Relaxed structures: Mg2Sn

Films of Mg2Sn with (110) faces were cut to different thicknesses. Each has the bulk's composition, and bare surfaces. The in-plane lattice was held at the bulk's, and all atoms relaxed.

The (110) surface of Mg2Sn (Fm-3m), 14.3 Å film, relaxed in PBEsol (VASP):
18
Lattice="4.7672 0 0 0 6.7418 0 0 0 24.9051" pbc="T T F"
Sn 2.384 3.371 6.366
Mg 0 1.834 6.648
Mg 0 4.908 6.648
Sn 0 0 8.841
Mg 2.384 1.739 8.852
Mg 2.384 5.003 8.852
Mg 0 1.696 11.245
Mg 0 5.046 11.245
Sn 2.384 3.371 11.301
Sn 0 0 13.604
Mg 2.384 1.675 13.66
Mg 2.384 5.067 13.66
Mg 0 1.632 16.053
Sn 2.384 3.371 16.065
Mg 0 5.11 16.053
Mg 2.384 1.537 18.257
Mg 2.384 5.205 18.257
Sn 0 0 18.539
